Relaxed structures: TaNbC2

In TaNbC2, every Nb atom was replaced by Ti or Hf. Each began in the structure of TaNbC2, and the atoms and the lattice relaxed within its symmetry.

TaNbC2 (P4/mmm), relaxed in revPBE (GPAW):
{"group": "P4/mmm", "cell": {"a": 3.177, "c": 4.493}, "sites": [["C", "1b", 0, 0, 0.5], ["C", "1c", 0.5, 0.5, 0], ["Nb", "1a", 0, 0, 0], ["Ta", "1d", 0.5, 0.5, 0.5]]}

TaTiC2 (P4/mmm), relaxed in revPBE (GPAW):
{"group": "P4/mmm", "cell": {"a": 3.136, "c": 4.424}, "sites": [["C", "1b", 0, 0, 0.5], ["C", "1c", 0.5, 0.5, 0], ["Ta", "1d", 0.5, 0.5, 0.5], ["Ti", "1a", 0, 0, 0]]}

TaHfC2 (P4/mmm), held on the lattice of TaNbC2, relaxed in revPBE (GPAW):
{"group": "P4/mmm", "cell": {"a": 3.177, "c": 4.493}, "sites": [["C", "1b", 0, 0, 0.5], ["C", "1c", 0.5, 0.5, 0], ["Hf", "1a", 0, 0, 0], ["Ta", "1d", 0.5, 0.5, 0.5]]}
